Relaxed structures: Sn2GeSi

In Sn2GeSi, one Sn atom in 16 (site 3 of 4) was replaced by Ga, As or Sb. All runs used one cell of 32 atoms, in which the atoms and the lattice relaxed.

Sn2GeSi (P3m1), relaxed in PBEsol (VASP):
{"group": "P3m1", "cell": {"a": 4.253, "c": 14.128}, "sites": [["Ge", "1a", 0, 0, 0.9049], ["Ge", "1b", "1/3", "2/3", 0.6508], ["Si", "1a", 0, 0, 0.6038], ["Si", "1c", "2/3", "1/3", 0.1523], ["Sn", "1a", 0, 0, 0.0913], ["Sn", "1a", 0, 0, 0.4214], ["Sn", "1b", "1/3", "2/3", 0.8401], ["Sn", "1c", "2/3", "1/3", 0.3355]]}

Ga substituting for Sn (site 3 of 4) in Sn2GeSi (P3m1), 1 in 16, relaxed in PBEsol (VASP):
{"group": "P3m1", "cell": {"a": 8.448, "c": 14.089}, "sites": [["Ga", "1a", 0, 0, 0.6716], ["Ge", "1b", "1/3", "2/3", 0.3518], ["Ge", "1c", "2/3", "1/3", 0.0932], ["Ge", "3d", 0.1669, 0.3339, 0.0941], ["Ge", "3d", 0.3335, 0.1667, 0.349], ["Si", "1a", 0, 0, 0.8413], ["Si", "1c", "2/3", "1/3", 0.3984], ["Si", "3d", 0.001, 0.5005, 0.8456], ["Si", "3d", 0.1659, 0.3318, 0.3988], ["Sn", "1b", "1/3", "2/3", 0.1615], ["Sn", "1c", "2/3", "1/3", 0.5816], ["Sn", "1c", "2/3", "1/3", 0.9062], ["Sn", "3d", 0.0085, 0.5043, 0.6623], ["Sn", "3d", 0.1541, 0.3082, 0.5815], ["Sn", "3d", 0.1656, 0.3312, 0.9072], ["Sn", "3d", 0.3335, 0.1668, 0.1596]]}

As substituting for Sn (site 3 of 4) in Sn2GeSi (P3m1), 1 in 16, relaxed in PBEsol (VASP):
{"group": "P3m1", "cell": {"a": 8.493, "c": 14.038}, "sites": [["As", "1a", 0, 0, 0.6598], ["Ge", "1b", "1/3", "2/3", 0.3533], ["Ge", "1c", "2/3", "1/3", 0.0989], ["Ge", "3d", 0.166, 0.332, 0.0934], ["Ge", "3d", 0.3314, 0.1657, 0.3499], ["Si", "1a", 0, 0, 0.8368], ["Si", "1c", "2/3", "1/3", 0.3931], ["Si", "3d", 0.1647, 0.3294, 0.3978], ["Si", "3d", 0.501, 0.0021, 0.8491], ["Sn", "1b", "1/3", "2/3", 0.1591], ["Sn", "1c", "2/3", "1/3", 0.5754], ["Sn", "1c", "2/3", "1/3", 0.9121], ["Sn", "3d", 0.1651, 0.3302, 0.5825], ["Sn", "3d", 0.1654, 0.3308, 0.9053], ["Sn", "3d", 0.3311, 0.1656, 0.1602], ["Sn", "3d", 0.5031, 0.0062, 0.6655]]}

Sb substituting for Sn (site 3 of 4) in Sn2GeSi (P3m1), 1 in 16, relaxed in PBEsol (VASP):
{"group": "P3m1", "cell": {"a": 8.528, "c": 14.1}, "sites": [["Ge", "1b", "1/3", "2/3", 0.3504], ["Ge", "1c", "2/3", "1/3", 0.0982], ["Ge", "3d", 0.1662, 0.3325, 0.0952], ["Ge", "3d", 0.3326, 0.1663, 0.3496], ["Sb", "1a", 0, 0, 0.6602], ["Si", "1a", 0, 0, 0.8473], ["Si", "1c", "2/3", "1/3", 0.3932], ["Si", "3d", 0.1658, 0.3316, 0.3948], ["Si", "3d", 0.5009, 0.0018, 0.8492], ["Sn", "1b", "1/3", "2/3", 0.1594], ["Sn", "1c", "2/3", "1/3", 0.5754], ["Sn", "1c", "2/3", "1/3", 0.9117], ["Sn", "3d", 0.167, 0.3341, 0.9081], ["Sn", "3d", 0.1721, 0.3443, 0.5783], ["Sn", "3d", 0.3322, 0.1661, 0.1603], ["Sn", "3d", 0.5034, 0.0069, 0.6658]]}
